Computed properties of SrAg2BiP (I4mm)

This crystal was modelled from SrPd2AsSb (I4mm; itself made from SrPd2As2 by substitution) by replacing Sb by P, then replacing As by Bi, then replacing Pd by Ag.

The geometry is from r2SCAN (VASP, 450 eV cutoff) under symmetry constraints. Values from PBEsol (VASP) and the machine-learned potential PET-OMat-S follow a separate relaxation.

Computing times, on virtual CPUs of a shared Intel Xeon server
Method | k-points | One run
r2SCAN (VASP) | 9×9×9 | not given
r2SCAN (GPAW) | 9×9×9 | 5.2 min on 8 CPUs
PBEsol (VASP) | 9×9×9 | not given
PET-OMat-S | n/a | under 1 s on 1 CPU
One run is the wall time to compute the 5-atom cell from scratch, at fixed geometry with those k-points, plus any analysis of its bands, orbitals and charges, which differs between methods.

The cell's proportions changed by 27% as it relaxed. The formation energy's elemental references include orthorhombic P. The density of states is a broadened average over interpolated bands, and can be 20% or more from the value at the Fermi level itself.

Method | Formation energy (eV/atom) | Volume per atom (Å³) | Bulk modulus (GPa) | Density of states at E_F (states/eV per atom)
r2SCAN | −0.379 | 24.27 | n/a | 0.46
PBEsol | −0.360 | 23.33 | n/a | 0.43
PET-OMat-S | −0.339 | 24.76 | 48 | n/a

It has no band gap in r2SCAN.

At 0 K, PET-OMat-S finds no imaginary vibration in a supercell of 80 atoms.

The crystal is tetragonal (I4mm). Its primitive cell in extended XYZ format, in Å:
5
Lattice="-2.1361 2.1361 -6.6487 -2.1361 -2.1361 -6.6487 -4.2722 0 0" pbc="T T T"
Bi -4.272 0 -8.142
Sr -4.272 0 -12.903
Ag -2.136 0 -3.56
Ag -6.408 0 -10.208
P -4.272 0 -5.079